Computed properties of InCu3O2 (Pmma)

The starting structure is that of Cu2O (Pn-3m), with 1/4 of the Cu replaced by In in one ordered arrangement.

PBE: plane-wave DFT, gave the structure
MACE-MPA-0: machine-learned potential, relaxed for itself
r2SCAN: meta-GGA DFT, relaxed for itself

Computing times, on virtual CPUs of a shared Intel Xeon (Granite Rapids) server
Method | k-points | One run
PBE | 5×6×7 | 2.1 min on 1 CPU
r2SCAN | 5×6×7 | 1.7 min on 1 CPU
MACE-MPA-0 | n/a | under 1 s on 1 CPU
One run is the wall time to compute the 12-atom cell from scratch, at fixed geometry with those k-points, plus any analysis of its bands, orbitals and charges, which differs between methods.

A machine-learned potential finds that this structure, once disturbed, distorts and gains at least 22 meV per atom. The density of states is a broadened average over interpolated bands, and can be 20% or more from the value at the Fermi level itself. A review of the runs doubts the density of states, as the average over energy may be far from the value at the Fermi level itself, and can even change the other way.

The crystal is orthorhombic (Pmma). Its primitive cell in extended XYZ format, in Å:
12
Lattice="7.0397 0 0 0 5.8797 0 0 0 4.6907" pbc="T T T"
O 1.76 0 0.713
O 5.28 0 3.978
O 5.28 2.94 1.712
O 1.76 2.94 2.979
Cu 1.76 1.494 1.852
Cu 3.52 0 0
Cu 1.76 4.385 1.852
Cu 0 0 0
Cu 5.28 4.385 2.839
Cu 5.28 1.494 2.839
In 0 2.94 0
In 3.52 2.94 0

At 0 K, PBE finds no imaginary vibration at the zone centre, though MACE-MPA-0 finds it unstable, with imaginary vibration in a supercell of 48 atoms (down to 38i cm⁻¹).

Formation energy (eV/atom): PBE gives −0.394, MACE-MPA-0 gives −0.489, r2SCAN gives −0.464
Volume per atom (Å³): PBE gives 16.18, MACE-MPA-0 gives 15.50, r2SCAN gives 15.44
Bulk modulus (GPa): PBE gives 62
Density of states within 0.4 eV of E_F (states/eV per atom): PBE gives 0.15, r2SCAN gives 0.13
Shear modulus (GPa): PBE gives 9
Highest phonon at Γ (cm⁻¹): PBE gives 582, MACE-MPA-0 gives 576

It has no band gap in PBE.